Computed properties of Ga2B2As3Sb (R3m)

Ga2B2As3Sb was modelled from Al2B2P3Sb (R3m; itself made from AlP by substitution) by replacing Al by Ga, then replacing P by As.

How was it computed?
PBEsol: plane-wave DFT (our DFT code), gave the structure
HSE06: hybrid DFT (our DFT code), relaxed for itself
MACE-MPA-0: machine-learned potential, relaxed for itself

Computing times, on virtual CPUs of a shared AMD EPYC server
Method | k-points | One run
PBEsol (our DFT code) | 8×8×8 | 72 s on 1 CPU
r2SCAN (our DFT code) | 8×8×8 | 49 s on 1 CPU
HSEsol (our DFT code) | 8×8×8 | 2.4 min on 12 CPUs
HSE06 (our DFT code) | 8×8×8 | 2.1 min on 12 CPUs
MACE-MPA-0 | n/a | under 1 s on 1 CPU
One run is the wall time to compute the 8-atom cell from scratch, at fixed geometry with those k-points, plus any analysis of its bands, orbitals and charges, which differs between methods.

Spin-orbit coupling is left out of the properties listed below, though the crystal holds Sb.

Where are the atoms?
{"space_group": "R3m (No. 160, hexagonal axes)", "abc_angstrom": [3.763, 3.763, 37.354], "angles": [90, 90, 120], "sites": [["B", "3a", 0, 0, 0.4975], ["B", "3a", 0, 0, 0.7585], ["Ga", "3a", 0, 0, 0.0014], ["Ga", "3a", 0, 0, 0.2446], ["As", "3a", 0, 0, 0.3094], ["As", "3a", 0, 0, 0.5528], ["As", "3a", 0, 0, 0.8138], ["Sb", "3a", 0, 0, 0.0719]]}

What does the calculation predict?
Property | PBEsol | HSE06 | MACE-MPA-0
Band gap (eV) | 0.06 | 0.72 | n/a
Formation energy (eV/atom) | 0.053 | −0.041 | 0.053
Volume per atom (Å³) | 19.08 | 19.24 | 19.87
Bulk modulus (GPa) | 87 | n/a | 76

The PBEsol gap is so narrow that the bands may be crossed or inverted. VdW-DF2 in the program VASP disagrees on the volume per atom, giving 21.48 Å³.

What is known of its stability?
At 0 K, PBEsol finds no imaginary vibration at the zone centre. In PBEsol it is unstable against its elements.